Relaxed structures: Ba2Cu2AsSbF2

Biaxial strain was applied to Ba2Cu2AsSbF2 in the (001) plane. Positive strain is tensile. The atoms and the rest of the lattice relaxed, so that the only stress is the imposed one.

Ba2Cu2AsSbF2 (P4mm), relaxed in r2SCAN (VASP):
{"group": "P4mm", "cell": {"a": 4.326, "c": 9.262}, "sites": [["As", "1b", 0.5, 0.5, 0.8087], ["Ba", "1a", 0, 0, 0.9925], ["Ba", "1b", 0.5, 0.5, 0.3211], ["Cu", "2c", 0, 0.5, 0.6838], ["F", "2c", 0, 0.5, 0.1598], ["Sb", "1a", 0, 0, 0.5273]]}

Ba2Cu2AsSbF2 (P4mm), relaxed in PBEsol (GPAW):
{"group": "P4mm", "cell": {"a": 4.308, "c": 9.088}, "sites": [["As", "1b", 0.5, 0.5, 0.8091], ["Ba", "1a", 0, 0, 0.9916], ["Ba", "1b", 0.5, 0.5, 0.3246], ["Cu", "2c", 0, 0.5, 0.6825], ["F", "2c", 0, 0.5, 0.1605], ["Sb", "1a", 0, 0, 0.5255]]}

Ba2Cu2AsSbF2 (P4mm), -2.4% biaxial strain in the (001) plane, relaxed in r2SCAN (VASP):
{"group": "P4mm", "cell": {"a": 4.222, "c": 9.578}, "sites": [["As", "1b", 0.5, 0.5, 0.8108], ["Ba", "1a", 0, 0, 0.9911], ["Ba", "1b", 0.5, 0.5, 0.3188], ["Cu", "2c", 0, 0.5, 0.6852], ["F", "2c", 0, 0.5, 0.159], ["Sb", "1a", 0, 0, 0.5277]]}

Ba2Cu2AsSbF2 (P4mm), -2.4% biaxial strain in the (001) plane, relaxed in PBEsol (GPAW):
{"group": "P4mm", "cell": {"a": 4.206, "c": 9.415}, "sites": [["As", "1b", 0.5, 0.5, 0.8118], ["Ba", "1a", 0, 0, 0.99], ["Ba", "1b", 0.5, 0.5, 0.3214], ["Cu", "2c", 0, 0.5, 0.6844], ["F", "2c", 0, 0.5, 0.1594], ["Sb", "1a", 0, 0, 0.5263]]}

Ba2Cu2AsSbF2 (P4mm), -1.2% biaxial strain in the (001) plane, relaxed in r2SCAN (VASP):
{"group": "P4mm", "cell": {"a": 4.274, "c": 9.421}, "sites": [["As", "1b", 0.5, 0.5, 0.8098], ["Ba", "1a", 0, 0, 0.9916], ["Ba", "1b", 0.5, 0.5, 0.3198], ["Cu", "2c", 0, 0.5, 0.6848], ["F", "2c", 0, 0.5, 0.1592], ["Sb", "1a", 0, 0, 0.5277]]}

Ba2Cu2AsSbF2 (P4mm), -1.2% biaxial strain in the (001) plane, relaxed in PBEsol (GPAW):
{"group": "P4mm", "cell": {"a": 4.258, "c": 9.252}, "sites": [["As", "1b", 0.5, 0.5, 0.8106], ["Ba", "1a", 0, 0, 0.9906], ["Ba", "1b", 0.5, 0.5, 0.3228], ["Cu", "2c", 0, 0.5, 0.6836], ["F", "2c", 0, 0.5, 0.1599], ["Sb", "1a", 0, 0, 0.526]]}

Ba2Cu2AsSbF2 (P4mm), +1.2% biaxial strain in the (001) plane, relaxed in r2SCAN (VASP):
{"group": "P4mm", "cell": {"a": 4.378, "c": 9.105}, "sites": [["As", "1b", 0.5, 0.5, 0.8074], ["Ba", "1a", 0, 0, 0.9938], ["Ba", "1b", 0.5, 0.5, 0.3227], ["Cu", "2c", 0, 0.5, 0.6827], ["F", "2c", 0, 0.5, 0.1604], ["Sb", "1a", 0, 0, 0.5268]]}

Ba2Cu2AsSbF2 (P4mm), +1.2% biaxial strain in the (001) plane, relaxed in PBEsol (GPAW):
{"group": "P4mm", "cell": {"a": 4.361, "c": 8.928}, "sites": [["As", "1b", 0.5, 0.5, 0.8077], ["Ba", "1a", 0, 0, 0.993], ["Ba", "1b", 0.5, 0.5, 0.3263], ["Cu", "2c", 0, 0.5, 0.6814], ["F", "2c", 0, 0.5, 0.1611], ["Sb", "1a", 0, 0, 0.5249]]}

Ba2Cu2AsSbF2 (P4mm), +2.4% biaxial strain in the (001) plane, relaxed in r2SCAN (VASP):
{"group": "P4mm", "cell": {"a": 4.43, "c": 8.951}, "sites": [["As", "1b", 0.5, 0.5, 0.8059], ["Ba", "1a", 0, 0, 0.9952], ["Ba", "1b", 0.5, 0.5, 0.3241], ["Cu", "2c", 0, 0.5, 0.6817], ["F", "2c", 0, 0.5, 0.1609], ["Sb", "1a", 0, 0, 0.5265]]}

Ba2Cu2AsSbF2 (P4mm), +2.4% biaxial strain in the (001) plane, relaxed in PBEsol (GPAW):
{"group": "P4mm", "cell": {"a": 4.413, "c": 8.774}, "sites": [["As", "1b", 0.5, 0.5, 0.8058], ["Ba", "1a", 0, 0, 0.9947], ["Ba", "1b", 0.5, 0.5, 0.328], ["Cu", "2c", 0, 0.5, 0.6803], ["F", "2c", 0, 0.5, 0.1617], ["Sb", "1a", 0, 0, 0.5245]]}

Ba2Cu2AsSbF2 (P4mm), +2.4% biaxial strain in the (001) plane, other dimensions held, relaxed in r2SCAN (VASP):
{"group": "P4mm", "cell": {"a": 4.43, "c": 9.262}, "sites": [["As", "1b", 0.5, 0.5, 0.8054], ["Ba", "1a", 0, 0, 0.9944], ["Ba", "1b", 0.5, 0.5, 0.3204], ["Cu", "2c", 0, 0.5, 0.6833], ["F", "2c", 0, 0.5, 0.1601], ["Sb", "1a", 0, 0, 0.5298]]}

Ba2Cu2AsSbF2 (P4mm), +2.4% biaxial strain in the (001) plane, other dimensions held, relaxed in PBEsol (GPAW):
{"group": "P4mm", "cell": {"a": 4.413, "c": 9.085}, "sites": [["As", "1b", 0.5, 0.5, 0.8054], ["Ba", "1a", 0, 0, 0.9936], ["Ba", "1b", 0.5, 0.5, 0.324], ["Cu", "2c", 0, 0.5, 0.682], ["F", "2c", 0, 0.5, 0.1608], ["Sb", "1a", 0, 0, 0.5284]]}
